Relaxed structures: AlB2As3

One point defect at a time was put into AlB2As3: Al vacancy; As-on-Al antisite. The perfect cell has 54 atoms. Its lattice was held, and the atoms relaxed.

A neutral Al vacancy in AlB2As3 (P3m1), 54-atom cell, relaxed in r2SCAN:
{"group": "R3m", "cell": {"a": 10.734, "c": 26.96}, "sites": [["Al", "3a", 0, 0, 0.3044], ["Al", "3a", 0, 0, 0.6366], ["Al", "18c", 0.0026, 0.3244, 0.9714], ["As", "3a", 0, 0, 0.2135], ["As", "3a", 0, 0, 0.5453], ["As", "3a", 0, 0, 0.885], ["As", "9b", 0.0903, 0.1807, 0.0107], ["As", "9b", 0.1092, 0.5546, 0.0099], ["As", "9b", 0.1098, 0.5549, 0.3441], ["As", "9b", 0.2216, 0.4431, 0.1107], ["As", "9b", 0.2218, 0.1109, 0.7787], ["As", "9b", 0.2221, 0.4441, 0.7797], ["As", "18c", 0.0021, 0.3349, 0.5467], ["B", "9b", 0.109, 0.218, 0.0869], ["B", "9b", 0.11, 0.555, 0.0869], ["B", "9b", 0.111, 0.2221, 0.7544], ["B", "9b", 0.2162, 0.1081, 0.8552], ["B", "9b", 0.2212, 0.4424, 0.1883], ["B", "9b", 0.2217, 0.4435, 0.8561]]}

A neutral Al vacancy in AlB2As3 (P3m1), 54-atom cell, relaxed in PBEsol:
{"group": "R3m", "cell": {"a": 10.678, "c": 26.966}, "sites": [["Al", "3a", 0, 0, 0.3028], ["Al", "3a", 0, 0, 0.9706], ["Al", "18c", 0.0046, 0.3243, 0.6378], ["As", "3a", 0, 0, 0.2114], ["As", "3a", 0, 0, 0.5521], ["As", "3a", 0, 0, 0.8796], ["As", "9b", 0.0887, 0.1773, 0.6777], ["As", "9b", 0.1083, 0.5542, 0.6773], ["As", "9b", 0.1093, 0.5547, 0.0113], ["As", "9b", 0.2214, 0.4429, 0.7774], ["As", "9b", 0.2217, 0.1108, 0.4456], ["As", "9b", 0.2222, 0.4443, 0.4462], ["As", "18c", 0.002, 0.3347, 0.2129], ["B", "9b", 0.1094, 0.2188, 0.7537], ["B", "9b", 0.1102, 0.5551, 0.754], ["B", "9b", 0.1111, 0.5555, 0.088], ["B", "9b", 0.2163, 0.1081, 0.522], ["B", "9b", 0.2213, 0.4426, 0.8548], ["B", "9b", 0.2217, 0.4434, 0.5226]]}

A neutral As-on-Al antisite in AlB2As3 (P3m1), 54-atom cell, relaxed in r2SCAN:
{"group": "R3m", "cell": {"a": 10.734, "c": 26.96}, "sites": [["Al", "3a", 0, 0, 0.3028], ["Al", "3a", 0, 0, 0.6382], ["Al", "18c", 0.0011, 0.334, 0.6376], ["As", "3a", 0, 0, 0.2126], ["As", "3a", 0, 0, 0.5475], ["As", "3a", 0, 0, 0.8697], ["As", "3a", 0, 0, 0.9761], ["As", "9b", 0.1067, 0.5533, 0.6812], ["As", "9b", 0.1102, 0.2203, 0.3432], ["As", "9b", 0.1104, 0.5552, 0.3437], ["As", "9b", 0.2204, 0.1102, 0.4458], ["As", "9b", 0.2212, 0.4424, 0.4438], ["As", "9b", 0.2216, 0.4433, 0.7795], ["As", "18c", 0.002, 0.3349, 0.5465], ["B", "9b", 0.1104, 0.5552, 0.757], ["B", "9b", 0.1105, 0.2211, 0.4202], ["B", "9b", 0.1109, 0.5555, 0.4206], ["B", "9b", 0.2206, 0.1103, 0.8529], ["B", "9b", 0.2216, 0.1108, 0.5227], ["B", "9b", 0.2217, 0.4434, 0.8558]]}

A neutral As-on-Al antisite in AlB2As3 (P3m1), 54-atom cell, relaxed in PBEsol:
{"group": "R3m", "cell": {"a": 10.678, "c": 26.966}, "sites": [["Al", "3a", 0, 0, 0.3044], ["Al", "3a", 0, 0, 0.969], ["Al", "18c", 0.0007, 0.3336, 0.3038], ["As", "3a", 0, 0, 0.2136], ["As", "3a", 0, 0, 0.537], ["As", "3a", 0, 0, 0.6419], ["As", "3a", 0, 0, 0.8787], ["As", "9b", 0.1058, 0.5529, 0.3482], ["As", "9b", 0.11, 0.2199, 0.0106], ["As", "9b", 0.1104, 0.5552, 0.011], ["As", "9b", 0.2205, 0.1103, 0.1124], ["As", "9b", 0.2214, 0.4427, 0.1106], ["As", "9b", 0.2216, 0.4433, 0.4461], ["As", "18c", 0.0017, 0.3346, 0.2127], ["B", "9b", 0.1105, 0.2209, 0.0872], ["B", "9b", 0.1107, 0.5554, 0.4237], ["B", "9b", 0.1109, 0.5555, 0.0876], ["B", "9b", 0.2213, 0.1107, 0.5198], ["B", "9b", 0.2216, 0.1108, 0.1892], ["B", "9b", 0.2217, 0.4434, 0.5223]]}
